Relaxed structures: NaTiS2

Hydrostatic pressure was applied to NaTiS2. The atoms and the lattice relaxed at each pressure.

NaTiS2 (P-3m1), relaxed in SCAN+rVV10 (VASP):
{"group": "P-3m1", "cell": {"a": 3.494, "c": 6.723}, "sites": [["Na", "1a", 0, 0, 0], ["S", "2d", "1/3", "2/3", 0.2862], ["Ti", "1b", 0, 0, 0.5]]}

NaTiS2 (P-3m1), relaxed in AM05 (SIESTA):
{"group": "P-3m1", "cell": {"a": 3.463, "c": 6.853}, "sites": [["Na", "1a", 0, 0, 0], ["S", "2d", "1/3", "2/3", 0.2901], ["Ti", "1b", 0, 0, 0.5]]}

NaTiS2 (P-3m1), at 5 GPa, relaxed in r2SCAN (our DFT code):
{"group": "P-3m1", "cell": {"a": 3.438, "c": 6.632}, "sites": [["Na", "1a", 0, 0, 0], ["S", "2d", "1/3", "2/3", 0.2834], ["Ti", "1b", 0, 0, 0.5]]}

NaTiS2 (P-3m1), at 5 GPa, relaxed in PBEsol (our DFT code):
{"group": "P-3m1", "cell": {"a": 3.378, "c": 6.674}, "sites": [["Na", "1a", 0, 0, 0], ["S", "2d", "1/3", "2/3", 0.284], ["Ti", "1b", 0, 0, 0.5]]}

NaTiS2 (P-3m1), at 5 GPa, relaxed in revTPSS (VASP):
{"group": "P-3m1", "cell": {"a": 3.408, "c": 6.7}, "sites": [["Na", "1a", 0, 0, 0], ["S", "2d", "1/3", "2/3", 0.2828], ["Ti", "1b", 0, 0, 0.5]]}

NaTiS2 (P-3m1), at 5 GPa, relaxed in SCAN+rVV10 (VASP):
{"group": "P-3m1", "cell": {"a": 3.428, "c": 6.588}, "sites": [["Na", "1a", 0, 0, 0], ["S", "2d", "1/3", "2/3", 0.2818], ["Ti", "1b", 0, 0, 0.5]]}

NaTiS2 (P-3m1), at 5 GPa, relaxed in AM05 (SIESTA):
{"group": "P-3m1", "cell": {"a": 3.388, "c": 6.712}, "sites": [["Na", "1a", 0, 0, 0], ["S", "2d", "1/3", "2/3", 0.285], ["Ti", "1b", 0, 0, 0.5]]}

NaTiS2 (P-3m1), at 10 GPa, relaxed in r2SCAN (our DFT code):
{"group": "P-3m1", "cell": {"a": 3.379, "c": 6.523}, "sites": [["Na", "1a", 0, 0, 0], ["S", "2d", "1/3", "2/3", 0.2796], ["Ti", "1b", 0, 0, 0.5]]}

NaTiS2 (P-3m1), at 10 GPa, relaxed in PBEsol (our DFT code):
{"group": "P-3m1", "cell": {"a": 3.32, "c": 6.568}, "sites": [["Na", "1a", 0, 0, 0], ["S", "2d", "1/3", "2/3", 0.2802], ["Ti", "1b", 0, 0, 0.5]]}

NaTiS2 (P-3m1), at 10 GPa, relaxed in revTPSS (VASP):
{"group": "P-3m1", "cell": {"a": 3.347, "c": 6.591}, "sites": [["Na", "1a", 0, 0, 0], ["S", "2d", "1/3", "2/3", 0.2789], ["Ti", "1b", 0, 0, 0.5]]}

NaTiS2 (P-3m1), at 10 GPa, relaxed in SCAN+rVV10 (VASP):
{"group": "P-3m1", "cell": {"a": 3.364, "c": 6.511}, "sites": [["Na", "1a", 0, 0, 0], ["S", "2d", "1/3", "2/3", 0.2778], ["Ti", "1b", 0, 0, 0.5]]}

NaTiS2 (P-3m1), at 10 GPa, relaxed in AM05 (SIESTA):
{"group": "P-3m1", "cell": {"a": 3.329, "c": 6.606}, "sites": [["Na", "1a", 0, 0, 0], ["S", "2d", "1/3", "2/3", 0.2812], ["Ti", "1b", 0, 0, 0.5]]}

NaTiS2 (P-3m1), at 15 GPa, relaxed in r2SCAN (our DFT code):
{"group": "P-3m1", "cell": {"a": 3.33, "c": 6.438}, "sites": [["Na", "1a", 0, 0, 0], ["S", "2d", "1/3", "2/3", 0.2767], ["Ti", "1b", 0, 0, 0.5]]}

NaTiS2 (P-3m1), at 15 GPa, relaxed in PBEsol (our DFT code):
{"group": "P-3m1", "cell": {"a": 3.273, "c": 6.484}, "sites": [["Na", "1a", 0, 0, 0], ["S", "2d", "1/3", "2/3", 0.2773], ["Ti", "1b", 0, 0, 0.5]]}

NaTiS2 (P-3m1), at 15 GPa, relaxed in revTPSS (VASP):
{"group": "P-3m1", "cell": {"a": 3.298, "c": 6.508}, "sites": [["Na", "1a", 0, 0, 0], ["S", "2d", "1/3", "2/3", 0.276], ["Ti", "1b", 0, 0, 0.5]]}

NaTiS2 (P-3m1), at 15 GPa, relaxed in SCAN+rVV10 (VASP):
{"group": "P-3m1", "cell": {"a": 3.317, "c": 6.43}, "sites": [["Na", "1a", 0, 0, 0], ["S", "2d", "1/3", "2/3", 0.2752], ["Ti", "1b", 0, 0, 0.5]]}

NaTiS2 (P-3m1), at 15 GPa, relaxed in AM05 (SIESTA):
{"group": "P-3m1", "cell": {"a": 3.28, "c": 6.523}, "sites": [["Na", "1a", 0, 0, 0], ["S", "2d", "1/3", "2/3", 0.2782], ["Ti", "1b", 0, 0, 0.5]]}
